Crystal record: Y4C2SSe (P-6m2)

Y4C2SSe was modelled from Sc4C2SSe (P-6m2) by replacing Sc by Y.

How was it computed?
We optimised the atoms and lattice with plane-wave PBEsol, keeping the symmetry. For comparison we relaxed it with the machine-learned potential PET-OMAD-S, r2SCAN and the hybrid HSE06.

Computing times, on virtual CPUs of a shared AMD EPYC server
Method | k-points | One run
PBEsol | 12×12×3 | 37 s on 1 CPU
r2SCAN | 12×12×3 | 48 s on 1 CPU
HSE06 | 10×10×3 | 50 s on 6 CPUs
HSE12 | 10×10×3 | 53 s on 6 CPUs
PET-OMAD-S | n/a | under 1 s on 1 CPU
One run is the wall time to compute the 8-atom cell from scratch, at fixed geometry with those k-points, plus any analysis of its bands, orbitals and charges, which differs between methods.

The formation energy's elemental references include diamond-cubic C and the S8 molecule. The density of states is a broadened average over interpolated bands, and can be 20% or more from the value at the Fermi level itself.

Where are the atoms?
The crystal is hexagonal (P-6m2). Its primitive cell in POSCAR format:
Y4C2SSe
1.0
3.6936 0 0
-1.8468 3.1987 0
0 0 12.9466
C S Y Se
2 1 4 1
Direct
0.6667 0.3333 0.2543
0.6667 0.3333 0.7457
0.3333 0.6667 0.5
0 0 0.3572
0 0 0.6428
0.3333 0.6667 0.152
0.3333 0.6667 0.848
0 0 0

What is known of its stability?
At 0 K, PBEsol finds no imaginary vibration in a supercell of 256 atoms.

What does the calculation predict?
Property | Method and value
Band gap (eV) | PBEsol gives 0.00, r2SCAN gives 0.25
Formation energy (eV/atom) | PBEsol gives −1.284, PET-OMAD-S gives −1.284, r2SCAN gives −1.506, HSE06 gives −1.424
Volume per atom (Å³) | PBEsol gives 19.12, PET-OMAD-S gives 19.10, r2SCAN gives 19.77, HSE06 gives 19.62
Bulk modulus (GPa) | PBEsol gives 109, PET-OMAD-S gives 104
Density of states at E_F (states/eV per atom) | PBEsol gives 0.07
Shear modulus (GPa) | PBEsol gives 74, PET-OMAD-S gives 72

It has no band gap in PBEsol, and the states at the Fermi level are mainly Y d and C p.